Crystal record: K2Hg2AsSb (P3m1)

The starting structure is a calculated one from the Open Quantum Materials Database.

How was it computed?
The geometry is from r2SCAN (our DFT code, 500 eV cutoff) under symmetry constraints. Values from PBEsol (our DFT code), the machine-learned potential PET-OMat-S and r2SCAN+D4 (our DFT code) follow a separate relaxation.

Computing times, on virtual CPUs of a shared Intel Xeon server
Method | k-points | One run
r2SCAN (our DFT code) | 7×7×3 | 1.7 min on 1 CPU
r2SCAN (VASP) | 7×7×3 | not given
PBEsol (our DFT code) | 7×7×3 | 45 s on 1 CPU
r2SCAN+D4 (our DFT code) | 7×7×3 | 55 s on 1 CPU
HSE06 (our DFT code) | 4×4×2 | 95 s on 1 CPU
PET-OMat-S | n/a | under 1 s on 1 CPU
One run is the wall time to compute the 6-atom cell from scratch, at fixed geometry with those k-points, plus any analysis of its bands, orbitals and charges, which differs between methods. Semilocal runs correct the energies, forces and stresses of HSE06 (our DFT code) for a coarse k-mesh, and a single run's time leaves them out.

What does the calculation predict?
Formation energy (eV/atom): r2SCAN gives −0.445, PBEsol gives −0.350, PET-OMat-S gives −0.337, r2SCAN+D4 gives −0.420
Volume per atom (Å³): r2SCAN gives 32.30, PBEsol gives 31.65, PET-OMat-S gives 34.11, r2SCAN+D4 gives 31.64
Bulk modulus (GPa): PBEsol gives 25, PET-OMat-S gives 21
Shear modulus (GPa): PBEsol gives 16, PET-OMat-S gives 13
Debye temperature from elasticity (K): PBEsol gives 172, PET-OMat-S gives 157
Highest TO phonon at Γ (cm⁻¹): PBEsol gives 163, PET-OMat-S gives 146

It has no band gap in r2SCAN. It has none in HSE06 either.

What is known of its stability?
At 0 K, PBEsol finds no imaginary vibration at the zone centre.

Where are the atoms?
The crystal is trigonal, P3m1 (No. 156), with a = 4.712 Å, c = 10.082 Å. Its sites are K 1a (0, 0, 0.0007), 1a (0, 0, 0.4781); As 1c (2/3, 1/3, 0.2411); Sb 1b (1/3, 2/3, 0.7452); Hg 1b (1/3, 2/3, 0.2390), 1c (2/3, 1/3, 0.7281).